Relaxed structures: Cs2ThI6

In Cs2ThI6, every I atom was replaced by Cl or Br. Each began in the structure of Cs2ThI6, and the atoms and the lattice relaxed within its symmetry.

Cs2ThI6 (Fm-3m), relaxed in r2SCAN (VASP):
{"group": "Fm-3m", "cell": {"a": 12.167}, "sites": [["Cs", "8c", 0.25, 0.25, 0.25], ["I", "24e", 0, 0, 0.2523], ["Th", "4a", 0, 0, 0]]}

Cs2ThCl6 (Fm-3m), unstable to distortion according to a learned potential, relaxed in HSE06 (VASP):
{"group": "Fm-3m", "cell": {"a": 11.012}, "sites": [["Cl", "24e", 0, 0, 0.2431], ["Cs", "8c", 0.25, 0.25, 0.25], ["Th", "4a", 0, 0, 0]]}

Cs2ThCl6 (Fm-3m), unstable to distortion according to a learned potential, relaxed in r2SCAN (VASP):
{"group": "Fm-3m", "cell": {"a": 10.8}, "sites": [["Cl", "24e", 0, 0, 0.2484], ["Cs", "8c", 0.25, 0.25, 0.25], ["Th", "4a", 0, 0, 0]]}

Cs2ThBr6 (Fm-3m), relaxed in PBEsol (VASP):
{"group": "Fm-3m", "cell": {"a": 11.131}, "sites": [["Br", "24e", 0, 0, 0.253], ["Cs", "8c", 0.25, 0.25, 0.25], ["Th", "4a", 0, 0, 0]]}

Cs2ThBr6 (Fm-3m), relaxed in r2SCAN (VASP):
{"group": "Fm-3m", "cell": {"a": 11.316}, "sites": [["Br", "24e", 0, 0, 0.2509], ["Cs", "8c", 0.25, 0.25, 0.25], ["Th", "4a", 0, 0, 0]]}

Cs2ThBr6 (Fm-3m), held on the lattice of Cs2ThI6, relaxed in HSE06 (VASP):
{"group": "Fm-3m", "cell": {"a": 12.293}, "sites": [["Br", "24e", 0, 0, 0.2315], ["Cs", "8c", 0.25, 0.25, 0.25], ["Th", "4a", 0, 0, 0]]}

Cs2ThBr6 (Fm-3m), held on the lattice of Cs2ThI6, relaxed in PBEsol (VASP):
{"group": "Fm-3m", "cell": {"a": 11.892}, "sites": [["Br", "24e", 0, 0, 0.238], ["Cs", "8c", 0.25, 0.25, 0.25], ["Th", "4a", 0, 0, 0]]}

Cs2ThBr6 (Fm-3m), held on the lattice of Cs2ThI6, relaxed in r2SCAN (VASP):
{"group": "Fm-3m", "cell": {"a": 12.172}, "sites": [["Br", "24e", 0, 0, 0.2346], ["Cs", "8c", 0.25, 0.25, 0.25], ["Th", "4a", 0, 0, 0]]}
